Relaxed structures: SnSiGe2

One point defect at a time was put into SnSiGe2: Si interstitial; Li interstitial. The perfect cell has 36 atoms. Its lattice was held, and the atoms relaxed.

A neutral Si interstitial in SnSiGe2 (P3m1), 36-atom cell, relaxed in PBEsol (GPAW):
{"group": "R3m", "cell": {"a": 12.346, "c": 20.398}, "sites": [["Ge", "9b", 0.1063, 0.5531, 0.3132], ["Ge", "9b", 0.1101, 0.5551, 0.9809], ["Ge", "9b", 0.1107, 0.2214, 0.9794], ["Ge", "9b", 0.2176, 0.1088, 0.0194], ["Ge", "9b", 0.2207, 0.1103, 0.6837], ["Ge", "9b", 0.2218, 0.4436, 0.0169], ["Si", "3a", 0, 0, 0.5752], ["Si", "9b", 0.1097, 0.2194, 0.1963], ["Si", "9b", 0.1098, 0.2195, 0.5276], ["Si", "9b", 0.1102, 0.5551, 0.5276], ["Sn", "9b", 0.2186, 0.4373, 0.1464], ["Sn", "9b", 0.2193, 0.1096, 0.8137], ["Sn", "9b", 0.2212, 0.1106, 0.1489]]}

A neutral Li interstitial in SnSiGe2 (P3m1), 36-atom cell, relaxed in PBEsol (GPAW):
{"group": "R3m", "cell": {"a": 12.346, "c": 20.398}, "sites": [["Ge", "9b", 0.1057, 0.5528, 0.9782], ["Ge", "9b", 0.1101, 0.5551, 0.3109], ["Ge", "9b", 0.1109, 0.2217, 0.9778], ["Ge", "9b", 0.2182, 0.1091, 0.6837], ["Ge", "9b", 0.2217, 0.1109, 0.0163], ["Ge", "9b", 0.222, 0.4441, 0.0155], ["Li", "3a", 0, 0, 0.2487], ["Si", "9b", 0.1071, 0.5535, 0.8579], ["Si", "9b", 0.1101, 0.5551, 0.1923], ["Si", "9b", 0.1109, 0.2218, 0.8594], ["Sn", "9b", 0.2184, 0.1092, 0.4786], ["Sn", "9b", 0.2215, 0.443, 0.8128], ["Sn", "9b", 0.2217, 0.1108, 0.8134]]}
